Relaxed structures: Hg3ZnTe4

One point defect at a time was put into Hg3ZnTe4: Zn vacancy; Te vacancy (next to 4 Hg); Hg interstitial. The perfect cell has 32 atoms. Its lattice was held, and the atoms relaxed.

A neutral Zn vacancy in Hg3ZnTe4 (Amm2), 32-atom cell, relaxed in r2SCAN:
{"group": "Imm2", "cell": {"a": 9.135, "b": 18.229, "c": 12.939}, "sites": [["Hg", "2a", 0, 0, 0.4986], ["Hg", "2b", 0, 0.5, 0.4824], ["Hg", "4d", 0, 0.2545, 0.4992], ["Hg", "8e", 0.2346, 0.1291, 0.2468], ["Hg", "8e", 0.2442, 0.3826, 0.2531], ["Te", "4c", 0.225, 0, 0.8894], ["Te", "4c", 0.2404, 0.5, 0.8766], ["Te", "4d", 0, 0.1246, 0.1093], ["Te", "4d", 0, 0.1264, 0.6254], ["Te", "4d", 0, 0.3771, 0.1149], ["Te", "4d", 0, 0.3787, 0.6275], ["Te", "8e", 0.2377, 0.2482, 0.8811], ["Zn", "2b", 0, 0.5, 0.9965], ["Zn", "4d", 0, 0.2503, 0.0068]]}

A neutral Zn vacancy in Hg3ZnTe4 (Amm2), 32-atom cell, relaxed in PBEsol:
{"group": "Imm2", "cell": {"a": 9.053, "b": 18.082, "c": 12.812}, "sites": [["Hg", "2a", 0, 0, 0.5013], ["Hg", "2b", 0, 0.5, 0.5171], ["Hg", "4d", 0, 0.2535, 0.501], ["Hg", "8e", 0.2348, 0.1283, 0.7544], ["Hg", "8e", 0.2451, 0.3823, 0.7455], ["Te", "4c", 0.2219, 0, 0.1083], ["Te", "4c", 0.2407, 0.5, 0.1239], ["Te", "4d", 0, 0.1229, 0.8935], ["Te", "4d", 0, 0.1262, 0.3741], ["Te", "4d", 0, 0.3772, 0.8835], ["Te", "4d", 0, 0.3785, 0.3734], ["Te", "8e", 0.2379, 0.2489, 0.1197], ["Zn", "2b", 0, 0.5, 0.0026], ["Zn", "4d", 0, 0.2505, 0.993]]}

A neutral Te vacancy (next to 4 Hg) in Hg3ZnTe4 (Amm2), 32-atom cell, relaxed in r2SCAN:
{"group": "Imm2", "cell": {"a": 9.135, "b": 18.229, "c": 12.939}, "sites": [["Hg", "4c", 0.2016, 0.5, 0.2724], ["Hg", "4c", 0.2394, 0.5, 0.7521], ["Hg", "4d", 0, 0.0756, 0.5224], ["Hg", "4d", 0, 0.3657, 0.4974], ["Hg", "8e", 0.2438, 0.2583, 0.741], ["Te", "2a", 0, 0, 0.1199], ["Te", "2b", 0, 0.5, 0.1071], ["Te", "2b", 0, 0.5, 0.6147], ["Te", "4d", 0, 0.2322, 0.6128], ["Te", "4d", 0, 0.2475, 0.112], ["Te", "8e", 0.236, 0.1294, 0.8773], ["Te", "8e", 0.247, 0.3754, 0.8839], ["Zn", "4d", 0, 0.1204, 0.0026], ["Zn", "4d", 0, 0.3696, 0.9905]]}

A neutral Te vacancy (next to 4 Hg) in Hg3ZnTe4 (Amm2), 32-atom cell, relaxed in PBEsol:
{"group": "Imm2", "cell": {"a": 9.053, "b": 18.082, "c": 12.812}, "sites": [["Hg", "4c", 0.2016, 0, 0.728], ["Hg", "4c", 0.2409, 0, 0.2472], ["Hg", "4d", 0, 0.1337, 0.5012], ["Hg", "4d", 0, 0.4239, 0.4822], ["Hg", "8e", 0.2433, 0.2435, 0.2587], ["Te", "2a", 0, 0, 0.3838], ["Te", "2a", 0, 0, 0.8937], ["Te", "2b", 0, 0.5, 0.8792], ["Te", "4d", 0, 0.2524, 0.8874], ["Te", "4d", 0, 0.2683, 0.3886], ["Te", "8e", 0.2366, 0.3706, 0.1221], ["Te", "8e", 0.2475, 0.1252, 0.1164], ["Zn", "4d", 0, 0.1302, 0.0086], ["Zn", "4d", 0, 0.3793, 0.9969]]}

A neutral Hg interstitial in Hg3ZnTe4 (Amm2), 32-atom cell, relaxed in r2SCAN:
33
Lattice="0 9.1355 0 9.1145 -4.5677 -6.4697 -9.1145 4.5677 -6.4697" pbc="T T T"
Hg 0.065 4.509 -12.769
Te 0.071 2.099 -11.389
Te 0.067 6.943 -11.232
Hg -2.223 2.298 -9.718
Hg 2.365 2.297 -9.711
Hg -2.212 6.845 -9.577
Hg 2.351 6.846 -9.583
Te -6.77 9.201 -8.098
Te 2.34 0.055 -8.04
Te -2.179 4.543 -7.955
Te 2.314 4.545 -7.955
Te -6.601 4.76 -7.961
Te 6.734 4.754 -7.967
Te -2.208 9.193 -8.039
Hg 4.65 0.191 -6.472
Zn 0.067 4.598 -6.489
Zn -4.405 4.657 -6.495
Zn 4.54 4.657 -6.497
Hg -4.518 9.32 -6.468
Hg 0.065 0.046 -6.371
Te 4.68 -2.268 -5.011
Te 0.076 6.764 -4.964
Te -4.54 6.865 -5.007
Te 0.068 2.445 -4.895
Te -4.557 2.512 -4.912
Te 4.697 2.514 -4.913
Hg -2.27 2.368 -3.29
Hg 2.409 2.366 -3.297
Hg -2.403 7.032 -3.289
Hg 2.567 7.037 -3.266
Hg 0.073 7.019 -1.675
Te -2.208 4.638 -1.629
Zn 0.059 9.084 -0.051

A neutral Hg interstitial in Hg3ZnTe4 (Amm2), 32-atom cell, relaxed in PBEsol:
33
Lattice="0 9.0526 0 9.0409 -4.5263 -6.4058 -9.0409 4.5263 -6.4058" pbc="T T T"
Hg 0.066 4.467 -12.656
Te 0.07 2.092 -11.259
Te 0.069 6.887 -11.137
Hg -2.202 2.291 -9.605
Hg 2.342 2.29 -9.605
Hg -2.194 6.788 -9.504
Hg 2.334 6.789 -9.504
Te 2.326 0.053 -7.961
Te -6.715 9.121 -8.022
Te -2.195 9.105 -7.962
Te -2.165 4.516 -7.874
Te 2.3 4.517 -7.875
Te -6.569 4.701 -7.88
Te 6.703 4.695 -7.883
Hg 4.614 0.171 -6.4
Zn -4.379 4.614 -6.43
Zn 0.068 4.56 -6.426
Zn 4.513 4.614 -6.432
Hg -4.482 9.224 -6.399
Hg 0.062 0.067 -6.327
Te 4.648 -2.249 -4.95
Te -4.512 2.485 -4.86
Te 4.65 2.486 -4.86
Te 0.074 6.721 -4.919
Te -4.507 6.803 -4.948
Te 0.067 2.428 -4.844
Hg 2.383 2.336 -3.254
Hg -2.36 6.953 -3.268
Hg 2.511 6.963 -3.26
Hg -2.247 2.334 -3.25
Te -2.189 4.594 -1.614
Hg 0.071 6.93 -1.648
Zn 0.064 -0.03 -0.048
